Orthorhombic Sc3S2N from first principles

Sc3S2N was built from ScS (Fm-3m) by replacing 33.3% of the S by N in an ordered pattern.

VASP relaxed the cell in PBE, with PBE PAW potentials (N, S, Sc_sv), a 520 eV cutoff, Gaussian smearing of 0.1 eV. A copy was also relaxed with the machine-learned potential MACE-MPA-0.

Computing times, on virtual CPUs of a shared server
Method | k-points | One run
PBE (VASP) | 10×10×10 | 3.6 min on 2 CPUs
r2SCAN (VASP) | 10×10×10 | 4.1 min on 4 CPUs
MACE-MPA-0 | n/a | under 1 s on 1 CPU
One run is the wall time to compute the 6-atom cell from scratch, at fixed geometry with those k-points, plus any analysis of its bands, orbitals and charges, which differs between methods.

The formation energy's elemental references include the S8 molecule. The plasma energy is the unscreened one, from the bands' slopes on the Fermi surface, which was sampled on a fine grid of its own, and not on the k-mesh. It is not the plasmon's energy, which is shifted by transitions between bands. Among metals that have been measured, Drude fits to optical data mostly come within 10% of such values for simple and noble metals. They are up to about 40% lower for transition metals and their compounds, and lower still for strongly correlated ones. The mean over directions is a root mean square. The product ρλ of resistivity and mean free path follows from the Fermi surface alone, which was sampled on a fine grid of its own, and not on the k-mesh. It assumes one mean free path λ for all electrons, and gives neither ρ nor λ by itself. The smaller it is, the less resistivity a thin film's or wire's surfaces add. As a guide to real films it is rough: among metals that have been measured, fits to resistivity against thickness match it for some, and are larger for most, at times tenfold. The mean over directions is a harmonic one.

The crystal is orthorhombic (Immm). Its primitive cell in JSON:
{"lattice_angstrom": [[0.0, 2.4218, 2.4218], [5.0205, 0.0, 0.0], [-2.5103, 2.6618, -5.0837]], "species": ["N", "S", "S", "Sc", "Sc", "Sc"], "fractional": [[0.0, 0.0, 0.0], [0.3252, 0.3252, 0.6504], [0.6748, 0.6748, 0.3496], [0.0, 0.5, 0.0], [0.3658, 0.8658, 0.7316], [0.6342, 0.1342, 0.2684]]}

Formation energy (eV/atom): PBE gives −1.809, MACE-MPA-0 gives −1.833
Volume per atom (Å³): PBE gives 15.70, MACE-MPA-0 gives 15.55
Drude plasma energy (mean over directions), in eV: PBE gives 4.66
Resistivity times mean free path, ρλ (mean over directions), in 10⁻¹⁶ Ω m²: PBE gives 12.9

It has no band gap in PBE, and the states at the Fermi level are mainly Sc d.

At 0 K, MACE-MPA-0 finds no imaginary vibration in a supercell of 24 atoms. Its PBE energy of mixing from ScS and ScN in the Fm-3m structure is +76 meV/atom.